Relaxed structures: SiO2

In SiO2, a fraction x of the Si atoms was replaced by Ge. Every composition used one cell of 12 atoms with 4 of these sites, and the atoms and the lattice relaxed.

SiGe3O8 (P3), unstable to distortion according to a learned potential, relaxed in PBE:
{"group": "P3", "cell": {"a": 5.172, "c": 9.121}, "sites": [["Ge", "1b", "1/3", "2/3", 0.0674], ["Ge", "1c", "2/3", "1/3", 0.5575], ["Ge", "1c", "2/3", "1/3", 0.9383], ["O", "1b", "1/3", "2/3", 0.2579], ["O", "1c", "2/3", "1/3", 0.748], ["O", "3d", 0.014, 0.6182, 0.495], ["O", "3d", 0.3586, 0.0004, 0.0036], ["Si", "1b", "1/3", "2/3", 0.4351]]}
